Relaxed structures: HfTaSeTe3

Biaxial strain was applied to HfTaSeTe3 in the (001) plane. Positive strain is tensile. Indices refer to the conventional cell of the ordered crystal (Pm). The atoms and the rest of the lattice relaxed, so that the only stress is the imposed one.

HfTaSeTe3 (Pm), -2% biaxial strain in the (001) plane, relaxed in r2SCAN+rVV10:
{"group": "Pm", "cell": {"a": 6.399, "b": 3.686, "c": 6.8, "beta": 90.49}, "sites": [["Hf", "1b", 0.4929, 0.5, 0.9866], ["Se", "1a", 0.3251, 0, 0.7601], ["Ta", "1a", 0.0044, 0, 0.9967], ["Te", "1a", 0.6727, 0, 0.2616], ["Te", "1b", 0.1664, 0.5, 0.2662], ["Te", "1b", 0.8385, 0.5, 0.7288]]}

HfTaSeTe3 (Pm), -2% biaxial strain in the (001) plane, relaxed in rVV10:
{"group": "Pm", "cell": {"a": 6.476, "b": 3.734, "c": 6.824, "beta": 90.59}, "sites": [["Hf", "1b", 0.4924, 0.5, 0.9859], ["Se", "1a", 0.3249, 0, 0.7558], ["Ta", "1a", 0.0047, 0, 0.9972], ["Te", "1a", 0.6725, 0, 0.2648], ["Te", "1b", 0.1674, 0.5, 0.2707], ["Te", "1b", 0.838, 0.5, 0.7255]]}

HfTaSeTe3 (Pm), -1% biaxial strain in the (001) plane, relaxed in r2SCAN+rVV10:
{"group": "Pm", "cell": {"a": 6.464, "b": 3.724, "c": 6.762, "beta": 90.5}, "sites": [["Hf", "1b", 0.4925, 0.5, 0.9866], ["Se", "1a", 0.3248, 0, 0.7609], ["Ta", "1a", 0.005, 0, 0.9965], ["Te", "1a", 0.673, 0, 0.2604], ["Te", "1b", 0.166, 0.5, 0.2658], ["Te", "1b", 0.8386, 0.5, 0.7298]]}

HfTaSeTe3 (Pm), -1% biaxial strain in the (001) plane, relaxed in rVV10:
{"group": "Pm", "cell": {"a": 6.542, "b": 3.772, "c": 6.779, "beta": 90.59}, "sites": [["Hf", "1b", 0.492, 0.5, 0.9858], ["Se", "1a", 0.3247, 0, 0.7565], ["Ta", "1a", 0.0052, 0, 0.9971], ["Te", "1a", 0.6728, 0, 0.2638], ["Te", "1b", 0.167, 0.5, 0.2704], ["Te", "1b", 0.8382, 0.5, 0.7265]]}

HfTaSeTe3 (Pm), +1% biaxial strain in the (001) plane, relaxed in r2SCAN+rVV10:
{"group": "Pm", "cell": {"a": 6.595, "b": 3.799, "c": 6.678, "beta": 90.53}, "sites": [["Hf", "1b", 0.4915, 0.5, 0.9863], ["Se", "1a", 0.3242, 0, 0.7624], ["Ta", "1a", 0.0058, 0, 0.9964], ["Te", "1a", 0.674, 0, 0.2581], ["Te", "1b", 0.1656, 0.5, 0.2652], ["Te", "1b", 0.839, 0.5, 0.7316]]}

HfTaSeTe3 (Pm), +1% biaxial strain in the (001) plane, relaxed in rVV10:
{"group": "Pm", "cell": {"a": 6.674, "b": 3.849, "c": 6.689, "beta": 90.63}, "sites": [["Hf", "1b", 0.4908, 0.5, 0.9856], ["Se", "1a", 0.3241, 0, 0.7577], ["Ta", "1a", 0.0063, 0, 0.9968], ["Te", "1a", 0.6738, 0, 0.2617], ["Te", "1b", 0.1665, 0.5, 0.2699], ["Te", "1b", 0.8384, 0.5, 0.7283]]}

HfTaSeTe3 (Pm), +2% biaxial strain in the (001) plane, relaxed in r2SCAN+rVV10:
{"group": "Pm", "cell": {"a": 6.636, "b": 3.837, "c": 6.66, "beta": 90.58}, "sites": [["Hf", "1b", 0.986, 0.5, 0.4909], ["Se", "1a", 0.7632, 0, 0.3238], ["Ta", "1a", 0.9965, 0, 0.0058], ["Te", "1a", 0.257, 0, 0.6747], ["Te", "1b", 0.2647, 0.5, 0.1657], ["Te", "1b", 0.7325, 0.5, 0.8391]]}

HfTaSeTe3 (Pm), +2% biaxial strain in the (001) plane, relaxed in rVV10:
{"group": "Pm", "cell": {"a": 6.641, "b": 3.887, "c": 6.74, "beta": 90.68}, "sites": [["Hf", "1b", 0.9854, 0.5, 0.4902], ["Se", "1a", 0.7584, 0, 0.3238], ["Ta", "1a", 0.9968, 0, 0.0066], ["Te", "1a", 0.2606, 0, 0.6744], ["Te", "1b", 0.2697, 0.5, 0.1665], ["Te", "1b", 0.7292, 0.5, 0.8385]]}

HfTaSeTe3 (Pm), +2% biaxial strain in the (001) plane, other dimensions held, relaxed in r2SCAN+rVV10:
{"group": "Pm", "cell": {"a": 6.66, "b": 3.837, "c": 6.721, "beta": 90.52}, "sites": [["Hf", "1b", 0.4911, 0.5, 0.9864], ["Se", "1a", 0.3241, 0, 0.7663], ["Ta", "1a", 0.0057, 0, 0.9963], ["Te", "1a", 0.6747, 0, 0.2544], ["Te", "1b", 0.1652, 0.5, 0.2616], ["Te", "1b", 0.8393, 0.5, 0.7351]]}

HfTaSeTe3 (Pm), +2% biaxial strain in the (001) plane, other dimensions held, relaxed in rVV10:
{"group": "Pm", "cell": {"a": 6.734, "b": 3.887, "c": 6.74, "beta": 90.62}, "sites": [["Hf", "1b", 0.9857, 0.5, 0.4905], ["Se", "1a", 0.7618, 0, 0.3241], ["Ta", "1a", 0.9966, 0, 0.0063], ["Te", "1a", 0.2579, 0, 0.6744], ["Te", "1b", 0.2662, 0.5, 0.166], ["Te", "1b", 0.7317, 0.5, 0.8387]]}
